Relaxed structures: W2MoS3Se3

In a sheet of W2MoS3Se3, a fraction x of the S atoms was replaced by Te. Every composition used one cell of 9 atoms with 3 of these sites, and the atoms and the in-plane lattice relaxed.

A sheet of W2MoS3Se3, relaxed in PBE (CP2K):
9
Lattice="8.45 -1.6292 0 0 3.2584 0 0 0 16.4286" pbc="T T F"
Se 4.69 1.629 6.49
S 1.852 0 6.634
S 7.515 0 6.688
W 3.696 0 8.18
Mo 0.957 1.629 8.205
W 6.586 1.629 8.21
S 1.88 0 9.749
Se 7.527 0 9.931
Se 4.657 1.629 9.881

A sheet of W2MoTeS2Se3, relaxed in PBEsol (GPAW):
9
Lattice="8.4412 -1.6347 0 0 3.2693 0 0 0 16.5076" pbc="T T F"
Te 7.536 0 6.385
Se 4.62 1.635 6.626
S 1.896 0 6.757
W 3.695 0 8.313
Mo 1 1.635 8.279
W 6.532 1.635 8.281
S 1.858 0 9.833
Se 7.525 0 9.919
Se 4.656 1.635 9.983

A sheet of W2MoTeS2Se3, relaxed in r2SCAN (VASP):
9
Lattice="8.5603 -1.6557 0 0 3.3115 0 0 0 16.5076" pbc="T T F"
Te 7.637 0 6.393
Se 4.679 1.656 6.646
S 1.932 0 6.767
W 3.744 0 8.316
Mo 1.023 1.656 8.28
W 6.619 1.656 8.277
S 1.891 0 9.83
Se 7.627 0 9.898
Se 4.721 1.656 9.969

A sheet of W2MoTeS2Se3, relaxed in PBE (CP2K):
9
Lattice="8.596 -1.6648 0 0 3.3296 0 0 0 16.5076" pbc="T T F"
Te 7.67 0 6.36
Se 4.695 1.665 6.628
S 1.946 0 6.755
W 3.757 0 8.319
Mo 1.031 1.665 8.28
W 6.643 1.665 8.279
S 1.902 0 9.844
Se 7.656 0 9.917
Se 4.74 1.665 9.993

A sheet of W2MoTe2SSe3, relaxed in PBEsol (GPAW):
9
Lattice="8.5694 -1.6603 0 0 3.3207 0 0 0 16.5934" pbc="T T F"
Te 7.664 0 6.364
Se 4.676 1.66 6.625
S 1.928 0 6.854
W 6.629 1.66 8.232
W 3.797 0 8.325
Mo 0.975 1.66 8.304
Se 7.575 0 9.872
Se 4.787 1.66 9.956
Te 1.885 0 10.233

A sheet of W2MoTe2SSe3, relaxed in r2SCAN (VASP):
9
Lattice="8.6982 -1.684 0 0 3.368 0 0 0 16.5934" pbc="T T F"
Te 7.773 0 6.367
Se 4.739 1.684 6.643
S 1.967 0 6.873
W 6.722 1.684 8.223
W 3.855 0 8.33
Mo 0.995 1.684 8.309
Se 7.681 0 9.844
Se 4.863 1.684 9.939
Te 1.922 0 10.236

A sheet of W2MoTe2SSe3, relaxed in PBE (CP2K):
9
Lattice="8.7373 -1.6951 0 0 3.3902 0 0 0 16.5934" pbc="T T F"
Te 7.814 0 6.331
Se 4.756 1.695 6.622
S 1.979 0 6.867
W 6.751 1.695 8.218
W 3.871 0 8.33
Mo 1.002 1.695 8.31
Se 7.709 0 9.858
Se 4.888 1.695 9.956
Te 1.929 0 10.273

A sheet of W2MoTe3Se3, relaxed in PBEsol (GPAW):
9
Lattice="8.7583 -1.6883 0 0 3.3766 0 0 0 16.6792" pbc="T T F"
Te 7.742 0 6.493
Te 1.983 0 6.553
Se 4.849 1.688 6.74
W 3.95 0 8.402
Mo 0.934 1.688 8.362
W 6.771 1.688 8.368
Se 7.744 0 9.978
Se 4.887 1.688 10.049
Te 1.935 0 10.207

A sheet of W2MoTe3Se3, relaxed in r2SCAN (VASP):
9
Lattice="8.9044 -1.7153 0 0 3.4305 0 0 0 16.6792" pbc="T T F"
Te 7.862 0 6.502
Te 2.027 0 6.569
Se 4.929 1.715 6.76
W 4.024 0 8.405
Mo 0.948 1.715 8.364
W 6.875 1.715 8.363
Se 7.862 0 9.955
Se 4.973 1.715 10.034
Te 1.977 0 10.2

A sheet of W2MoTe3Se3, relaxed in PBE (CP2K):
9
Lattice="8.9614 -1.7281 0 0 3.4563 0 0 0 16.6792" pbc="T T F"
Te 2.043 0 6.543
Te 7.908 0 6.47
Se 4.961 1.728 6.746
W 4.056 0 8.41
Mo 0.95 1.728 8.363
W 6.919 1.728 8.365
Se 7.908 0 9.973
Se 5.01 1.728 10.056
Te 1.987 0 10.228
